Relaxed structures: ZrHfSiO6

The Hf and Zr atoms of ZrHfSiO6 were arranged in different patterns on the sites that they share. All patterns used one cell of 18 atoms with 4 of these sites, and the atoms and the lattice relaxed.

ZrHfSiO6 (P2221), P2221 order with 0% unlike pairs, relaxed in PBEsol (VASP):
{"group": "P222_1", "cell": {"a": 6.386, "b": 9.745, "c": 5.981}, "sites": [["Hf", "2a", 0.1767, 0, 0], ["O", "2c", 0, 0.0492, 0.25], ["O", "2c", 0, 0.451, 0.25], ["O", "4e", 0.3508, 0.1515, 0.906], ["O", "4e", 0.3541, 0.3448, 0.5915], ["Si", "2d", 0.5, 0.2478, 0.75], ["Zr", "2b", 0.1806, 0.5, 0.5]]}
